Crystal record: In3GaAs3N (Pm)

This crystal was built from In3GaN4 (Pm; itself made from InN by substitution) by replacing 75% of the N by Sb in an ordered pattern, then replacing Sb by As.

The geometry is from PBEsol (420 eV cutoff) under symmetry constraints. Values from the machine-learned potential SevenNet-l3i5 follow a separate relaxation.

Computing times, on virtual CPUs of a shared Intel Xeon (Granite Rapids) server
Method | k-points | One run
PBEsol | 5×9×5 | 3.6 min on 1 CPU
r2SCAN | 5×9×5 | 4.1 min on 1 CPU
SevenNet-l3i5 | n/a | under 1 s on 1 CPU
One run is the wall time to compute the 8-atom cell from scratch, at fixed geometry with those k-points, plus any analysis of its bands, orbitals and charges, which differs between methods.

The crystal is monoclinic (Pm). Its primitive cell in fractional coordinates:
a, b, c = 6.503, 3.997, 7.08 Å; α, β, γ = 90°, 90.14°, 90°
As 0.1194 0.5 0.8426
As 0.6206 0 0.6304
As 0.6057 0.5 0.1951
N 0.1359 0 0.3311
Ga 0.4369 0 0.3296
In 0.5194 0.5 0.8384
In 0.0216 0 0.6234
In 0.0205 0.5 0.2094

Ga has 3 As at 2.44 to 2.47 and 1 N at 1.96 Å.

Formation energy (eV/atom): PBEsol gives −0.086, SevenNet-l3i5 gives −0.091
Volume per atom (Å³): PBEsol gives 23.00, SevenNet-l3i5 gives 24.21
Bulk modulus (GPa): SevenNet-l3i5 gives 48

It has no band gap in PBEsol.

At 0 K, SevenNet-l3i5 finds no imaginary vibration in a supercell of 32 atoms.